Orthorhombic Ti2VGe2Si4 from first principles

Ti2VGe2Si4 was modelled from Ti2MoGe2Si4 (C222; itself made from Ti2MoSi6 by substitution) by replacing Mo by V.

Method
Our DFT code relaxed the cell in r2SCAN, with our DFT code's soft PAW datasets, plane waves to 500 eV, Gaussian smearing of 0.1 eV. A copy was also relaxed with the hybrid HSE06 (our DFT code) and PBEsol (our DFT code).

Computing times, on virtual CPUs of a shared AMD EPYC server
Method | k-points | One run
r2SCAN (our DFT code) | 8×8×5 | 86 s on 1 CPU
PBEsol (our DFT code) | 8×8×5 | 53 s on 1 CPU
revTPSS (VASP) | 8×8×5 | not given
HSE06 (our DFT code) | 8×8×5 | 93 s on 6 CPUs
HSEsol (our DFT code) | 8×8×5 | 97 s on 6 CPUs
PBEsol+DMFT (w2dynamics) | 8×8×6 | not given
One run is the wall time to compute the 9-atom cell from scratch, at fixed geometry with those k-points, plus any analysis of its bands, orbitals and charges, which differs between methods. DMFT's k-points and times are for primitive cells, which can have fewer atoms, and one run covers its bands and all the iterations of its loop.

The resistivity is only the part that phonons cause in a perfect, ordered crystal, by the Boltzmann equation with harmonic phonons and no thermal expansion. In tests, half of 74 compounds measured 1.1 to 2 times r2SCAN's value, or 1.2 to 2.1 times PBEsol's, in part from their defects. A quarter measured more, carbides often several times as much, and a few about a third less than was computed. The mean over directions is the inverse of the mean conductivity, and is near a polycrystal's value. HSE06 tends to make a metal's bands too wide and its moments too large, so a GGA is often nearer to measurement. The density of states is a broadened average over interpolated bands, and can be 20% or more from the value at the Fermi level itself.

Structure
The crystal is orthorhombic, C222 (No. 21), with a = 4.708 Å, b = 8.223 Å, c = 6.543 Å. Its sites are Si 8l (0.245, 0.076, 0.667); Ti 4k (1/4, 1/4, 0.338); Ge 4g (0, 0.166, 0); V 2b (0, 1/2, 0).

Stability
At 0 K, r2SCAN finds no imaginary vibration in a supercell of 162 atoms.

Properties
Property | r2SCAN | HSE06 | PBEsol
Formation energy (eV/atom) | −0.413 | −0.466 | −0.553
Volume per atom (Å³) | 14.07 | 13.93 | 13.89
Resistivity from phonons at 300 K (mean over directions), in μΩ cm | 15.7 | n/a | 15.0
Bulk modulus (GPa) | n/a | n/a | 154
Density of states at E_F (states/eV per atom) | 0.33 | 0.26 | 0.35

It has no band gap in r2SCAN, and the states at the Fermi level are mainly Ti d and V d. It has none in HSE06 or HSEsol either. Dynamical mean-field theory (PBEsol+DMFT in w2dynamics; U = 3.7 eV and J = 0.57 eV on Ti d; U = 4.9 eV and J = 0.64 eV on V d) describes the paramagnet at 600 K. Such results depend on U and J. The paramagnet is a Fermi liquid. It has a mass enhancement of 1.1 and no large unscreened d moment.